Orthorhombic Y4Sb3Te from first principles

Y4Sb3Te was derived from Sc4Sb3Se (Pmm2) by replacing Sc by Y, then replacing Se by Te.

Method
Structure relaxed by r2SCAN in the program VASP. Also run on that structure: the hybrid HSE06 (VASP). Relaxed separately: PBEsol (VASP) and the machine-learned potential PET-OMAD-S.

Computing times, on virtual CPUs of a shared AMD EPYC server
Method | k-points | One run
r2SCAN (VASP) | 9×5×5 | not given
r2SCAN (GPAW) | 9×5×5 | 6.3 min on 8 CPUs
PBEsol (VASP) | 9×5×5 | not given
r2SCAN+rVV10 (VASP) | 9×5×5 | not given
HSE06 (VASP) | 8×4×4 | not given
PET-OMAD-S | n/a | under 1 s on 1 CPU
One run is the wall time to compute the 8-atom cell from scratch, at fixed geometry with those k-points, plus any analysis of its bands, orbitals and charges, which differs between methods. HSE06 (VASP) takes its exact exchange from every second k-point along each axis.

HSE06 tends to make a metal's bands too wide and its moments too large, so a GGA is often nearer to measurement. The density of states is a broadened average over interpolated bands, and can be 20% or more from the value at the Fermi level itself. The k-mesh alone can make changes of about 3% in the density of states, so its trend here is hardly resolved.

Structure
The crystal is orthorhombic (Pmm2). Its primitive cell in extended XYZ format, in Å:
8
Lattice="4.3697 0 0 0 7.4155 0 0 0 7.5669" pbc="T T T"
Y 0 1.82 7.486
Y 0 5.595 7.486
Y 2.185 1.832 3.773
Y 2.185 5.584 3.773
Te 2.185 3.708 1.218
Sb 0 0 2.464
Sb 0 3.708 4.998
Sb 2.185 0 6.274

Properties
Property | Method and value
Formation energy (eV/atom) | r2SCAN gives −1.424, PBEsol gives −1.212, PET-OMAD-S gives −1.224
Volume per atom (Å³) | r2SCAN gives 30.65, PBEsol gives 29.41, PET-OMAD-S gives 29.35
Bulk modulus (GPa) | PET-OMAD-S gives 61
Density of states at E_F (states/eV per atom) | r2SCAN gives 0.34, HSE06 gives 0.25, PBEsol gives 0.36

It has no band gap in r2SCAN, and the states at the Fermi level are mainly Y d. It has none in HSE06 either.

Stability
At 0 K, PET-OMAD-S finds no imaginary vibration in a supercell of 16 atoms.